Relaxed structures: SrCuO2

In SrCuO2, one Cu atom in 8 was replaced by Si or W. All runs used one cell of 32 atoms, in which the atoms and the lattice relaxed.

Si substituting for Cu in SrCuO2 (P4/mmm), 1 in 8, relaxed in r2SCAN:
32
Lattice="0 7.8543 -0.0856 -7.8029 0 0 3.9014 3.8522 7.119" pbc="T T T"
O -5.852 1.512 0.246
O -1.951 7.914 1.641
Cu -1.951 1.922 1.73
Si -5.852 2.118 1.733
O -5.852 3.754 1.657
O -1.951 3.8 1.662
Cu -5.852 5.845 1.737
O -3.972 5.93 1.744
Cu -1.951 5.89 1.691
O 0.071 5.93 1.744
O -4.464 1.699 2.437
O 0.563 1.699 2.437
Sr -3.876 3.862 3.572
Sr -0.025 3.862 3.572
Sr -3.818 7.682 3.633
Sr -0.084 7.682 3.633
O -1.951 3.748 5.126
O 1.951 3.808 5.305
Cu -1.951 5.746 5.324
O -3.944 5.769 5.294
O 0.043 5.769 5.294
Cu 1.951 5.776 5.286
O 1.951 7.749 5.275
O -1.951 7.768 5.303
Cu -1.951 9.713 5.285
Cu 1.951 9.709 5.291
O -3.899 9.708 5.424
O -0.003 9.708 5.424
Sr -3.907 7.775 7.021
Sr 0.006 7.775 7.021
Sr -3.914 3.838 7.076
Sr 0.012 3.838 7.076

Si substituting for Cu in SrCuO2 (P4/mmm), 1 in 8, relaxed in PBEsol:
32
Lattice="0 7.8114 -0.0739 -7.7651 0 0 3.8825 3.8415 7.0856" pbc="T T T"
O -5.824 1.427 0.258
O -5.824 3.74 1.586
O -1.941 3.791 1.644
O -1.941 7.874 1.626
Cu -1.941 1.92 1.745
Si -5.824 2.1 1.725
Cu -5.824 5.786 1.743
Cu -1.941 5.856 1.701
O -3.952 5.912 1.763
O 0.069 5.912 1.763
O -4.425 1.715 2.447
O 0.543 1.715 2.447
Sr -3.854 3.861 3.559
Sr -0.028 3.861 3.559
Sr -3.795 7.645 3.627
Sr -0.087 7.645 3.627
O -1.941 3.738 5.075
O 1.941 7.717 5.238
O 1.941 3.796 5.262
O -3.923 5.749 5.291
Cu -1.941 5.722 5.318
O 0.04 5.749 5.291
Cu 1.941 5.754 5.261
O -1.941 7.729 5.278
Cu -1.941 9.669 5.269
Cu 1.941 9.666 5.268
O -3.881 9.663 5.421
O -0.001 9.663 5.421
Sr 0.028 3.816 7.037
Sr 3.855 3.816 7.037
Sr -3.9 7.746 6.985
Sr 0.017 7.746 6.985

Si substituting for Cu in SrCuO2 (P4/mmm), 1 in 8, relaxed in HISS:
32
Lattice="0 7.8893 -0.0768 -7.8123 0 0 3.9061 3.8766 7.0517" pbc="T T T"
O -5.859 1.39 0.299
O -5.859 3.715 1.557
O -1.953 3.813 1.63
O -1.953 7.972 1.612
Cu -1.953 1.942 1.68
Si -5.859 2.102 1.736
Cu -5.859 5.911 1.743
Cu -1.953 5.917 1.679
O -3.985 5.962 1.747
O 0.078 5.962 1.747
O -4.5 1.727 2.488
O 0.594 1.727 2.488
Sr -3.873 3.894 3.514
Sr -0.033 3.894 3.514
Sr -3.806 7.717 3.589
Sr -0.1 7.717 3.589
O -1.953 3.68 5.077
O 1.953 3.921 5.208
Cu 1.953 5.816 5.234
O 1.953 7.711 5.195
Cu -1.953 9.759 5.237
Cu 1.953 9.761 5.158
O -4.01 5.811 5.281
O 0.104 5.811 5.281
O -1.953 7.896 5.282
Cu -1.953 5.781 5.364
O -3.824 9.762 5.363
O -0.082 9.762 5.363
Sr 0.027 11.737 6.93
Sr 3.879 11.737 6.93
Sr -3.917 7.848 6.969
Sr 0.011 7.848 6.969

W substituting for Cu in SrCuO2 (P4/mmm), 1 in 8, relaxed in r2SCAN:
{"group": "I4/mmm", "cell": {"a": 7.935, "c": 13.757}, "sites": [["Cu", "2a", 0, 0, 0], ["Cu", "4c", 0, 0.5, 0], ["Cu", "4d", 0, 0.5, 0.25], ["Cu", "4e", 0, 0, 0.264], ["O", "8i", 0, 0.2502, 0], ["O", "8j", 0, 0.2363, 0.5], ["O", "16n", 0, 0.2522, 0.2538], ["Sr", "16m", 0.2396, 0.2396, 0.1303], ["W", "2b", 0, 0, 0.5]]}

W substituting for Cu in SrCuO2 (P4/mmm), 1 in 8, relaxed in PBEsol:
{"group": "I4/mmm", "cell": {"a": 7.886, "c": 13.642}, "sites": [["Cu", "2a", 0, 0, 0], ["Cu", "4c", 0, 0.5, 0], ["Cu", "4d", 0, 0.5, 0.25], ["Cu", "4e", 0, 0, 0.2677], ["O", "8i", 0, 0.2501, 0], ["O", "8j", 0, 0.2377, 0.5], ["O", "16n", 0, 0.2523, 0.2543], ["Sr", "16m", 0.2389, 0.2389, 0.1305], ["W", "2b", 0, 0, 0.5]]}

W substituting for Cu in SrCuO2 (P4/mmm), 1 in 8, relaxed in HSE06:
{"group": "I4/mmm", "cell": {"a": 7.965, "c": 13.745}, "sites": [["Cu", "2a", 0, 0, 0], ["Cu", "4c", 0, 0.5, 0], ["Cu", "4d", 0, 0.5, 0.25], ["Cu", "4e", 0, 0, 0.264], ["O", "8i", 0, 0.2422, 0], ["O", "8j", 0, 0.2343, 0.5], ["O", "16n", 0, 0.2553, 0.2531], ["Sr", "16m", 0.2399, 0.2399, 0.1309], ["W", "2b", 0, 0, 0.5]]}

W substituting for Cu in SrCuO2 (P4/mmm), 1 in 8, relaxed in HISS:
{"group": "I4/mmm", "cell": {"a": 7.947, "c": 13.674}, "sites": [["Cu", "2b", 0, 0, 0.5], ["Cu", "4c", 0, 0.5, 0], ["Cu", "4d", 0, 0.5, 0.25], ["Cu", "4e", 0, 0, 0.2368], ["O", "8i", 0, 0.2347, 0], ["O", "8j", 0, 0.2343, 0.5], ["O", "16n", 0, 0.2567, 0.2469], ["Sr", "16m", 0.2404, 0.2404, 0.3685], ["W", "2a", 0, 0, 0]]}
